Relaxed structures: HfTiSe2Te2

A uniaxial stress strained a sheet of HfTiSe2Te2 in its plane, at right angles to a shortest lattice vector. Positive strain is tensile. The atoms and the rest of the lattice relaxed, so that the only stress is the imposed one.

A sheet of HfTiSe2Te2, relaxed in PBE (Quantum ESPRESSO):
6
Lattice="0 3.7219 0 -6.551 0 0 0 0 16.6221" pbc="T T F"
Te -5.514 1.861 6.495
Se -2.109 0 6.792
Ti 0 0 8.311
Hf -3.275 1.861 8.311
Se -4.442 0 9.83
Te -1.037 1.861 10.127

A sheet of HfTiSe2Te2, -1.2% uniaxial strain in its plane, at right angles to a shortest lattice vector, relaxed in PBE (Quantum ESPRESSO):
6
Lattice="0 3.7342 0 -6.4728 0 0 0 0 16.6221" pbc="T T F"
Te -5.455 1.867 6.49
Se -2.092 0 6.784
Ti 0 0 8.311
Hf -3.236 1.867 8.311
Se -4.381 0 9.838
Te -1.018 1.867 10.133

A sheet of HfTiSe2Te2, +1.2% uniaxial strain in its plane, at right angles to a shortest lattice vector, relaxed in PBE (Quantum ESPRESSO):
6
Lattice="0 3.7069 0 -6.63 0 0 0 0 16.6221" pbc="T T F"
Te -5.574 1.853 6.499
Se -2.127 0 6.8
Ti 0 0 8.311
Hf -3.315 1.853 8.311
Se -4.503 0 9.822
Te -1.056 1.853 10.123

A sheet of HfTiSe2Te2, +2.4% uniaxial strain in its plane, at right angles to a shortest lattice vector, relaxed in PBE (Quantum ESPRESSO):
6
Lattice="0 3.6874 0 -6.7086 0 0 0 0 16.6221" pbc="T T F"
Te -5.634 1.844 6.5
Se -2.144 0 6.808
Ti 0 0 8.311
Hf -3.354 1.844 8.311
Se -4.565 0 9.815
Te -1.075 1.844 10.122

A sheet of HfTiSe2Te2, +2.4% uniaxial strain in its plane, at right angles to a shortest lattice vector, other dimensions held, relaxed in PBE (Quantum ESPRESSO):
6
Lattice="0 3.7222 0 -6.7086 0 0 0 0 16.6221" pbc="T T F"
Te -5.638 1.861 6.511
Se -2.149 0 6.815
Ti 0 0 8.311
Hf -3.354 1.861 8.311
Se -4.559 0 9.807
Te -1.071 1.861 10.111
